Crystal record: Sn2GePb5 (Pmm2)

This crystal was built from Sn2GeSi5 (Pmm2; itself made from Si by substitution) by replacing Si by Pb.

The geometry is from PBEsol (GPAW, 550 eV cutoff) under symmetry constraints. Values from the machine-learned potential PET-OMAD-S follow a separate relaxation.

Computing times, on virtual CPUs of a shared server
Method | k-points | One run
PBEsol (GPAW) | 9×4×6 | 2.7 min on 8 CPUs
PET-OMAD-S | n/a | under 1 s on 1 CPU
One run is the wall time to compute the 8-atom cell from scratch, at fixed geometry with those k-points, plus any analysis of its bands, orbitals and charges, which differs between methods.

The density of states is a broadened average over interpolated bands, and can be 20% or more from the value at the Fermi level itself.

The crystal is orthorhombic, Pmm2 (No. 25), with a = 4.650 Å, b = 9.413 Å, c = 6.710 Å. Its sites are Pb 2g (0, 0.237, 0.734), 2h (1/2, 0.237, 0.005), 1d (1/2, 1/2, 0.245); Ge 1a (0, 0, 0.493); Sn 1c (1/2, 0, 0.281), 1b (0, 1/2, 0.504).

Formation energy (eV/atom): PBEsol gives 0.230, PET-OMAD-S gives 0.209
Volume per atom (Å³): PBEsol gives 36.71, PET-OMAD-S gives 37.07
Bulk modulus (GPa): PET-OMAD-S gives 34
Density of states at E_F (states/eV per atom): PBEsol gives 0.21
Shear modulus (GPa): PET-OMAD-S gives 11
Highest phonon at Γ (cm⁻¹): PET-OMAD-S gives 187

It has no band gap in PBEsol, and the states at the Fermi level are mainly Pb p and Sn p.

At 0 K, local-orbital PBE in the program CP2K finds no imaginary vibration at the zone centre, though PET-OMAD-S finds a vibration that is very soft or unstable. In PBEsol it is unstable against its elements.